Computed properties of B4Si4Ge4AsP3 (P-4)

This crystal was derived from BSi2As (I-42d) by making a 2 + 2 superlattice of Si and Ge (001) planes (on the ordered crystal's own axes), then replacing 75% of the As by P in an ordered pattern.

r2SCAN: meta-GGA DFT (VASP), gave the structure
HSE06: hybrid DFT (VASP), at the r2SCAN geometry
PBEsol: plane-wave DFT (VASP), relaxed for itself

Computing times, on virtual CPUs of a shared Intel Xeon server
Method | k-points | One run
r2SCAN (VASP) | 7×7×3 | not given
r2SCAN (GPAW) | 7×7×3 | 3 min on 4 CPUs
PBEsol (VASP) | 7×7×3 | not given
TASK (VASP) | 7×7×3 | not given
HSE06 (VASP) | 4×4×2 | not given
One run is the wall time to compute the 16-atom cell from scratch, at fixed geometry with those k-points, plus any analysis of its bands, orbitals and charges, which differs between methods.

The formation energy's elemental references include orthorhombic P.

data_B4Si4Ge4AsP3
_symmetry_space_group_name_H-M 'P-4'
_symmetry_Int_Tables_number 81
_cell_length_a 5.076
_cell_length_b 5.076
_cell_length_c 10.07
_cell_angle_alpha 90
_cell_angle_beta 90
_cell_angle_gamma 90
loop_
_atom_site_label
_atom_site_fract_x
_atom_site_fract_y
_atom_site_fract_z
B1 0 0.5 0.2434
B2 0 0 0
B3 0.5 0.5 0.5
Ge1 0.2501 0.3003 0.3727
Si1 0.1974 0.7563 0.1248
P1 0.5 0 0.245
As1 0.5 0.5 0
P2 0 0 0.5

Si has 1 As at 2.37, 2 B at 2.03 and 1 P at 2.31 Å; Ge has 2 B at 2.07 to 2.08 and 2 P at 2.36 Å.

Property | r2SCAN | HSE06 | PBEsol
Band gap (eV) | 0.33 | 0.73 | 0.02
Formation energy (eV/atom) | −0.080 | n/a | −0.056
Volume per atom (Å³) | 16.22 | n/a | 16.13
Harmonic-mean electron mass (m_e) | 0.296 | n/a | n/a
Harmonic-mean hole mass (m_e) | 0.24 | n/a | n/a

In r2SCAN the gap is direct in this ordered cell.

At 0 K, the machine-learned potential PET-OMat-S finds no imaginary vibration in a supercell of 64 atoms. Its r2SCAN energy of mixing from BSiGeAs and BSiGeP in the P-4 structure is +7 meV/atom.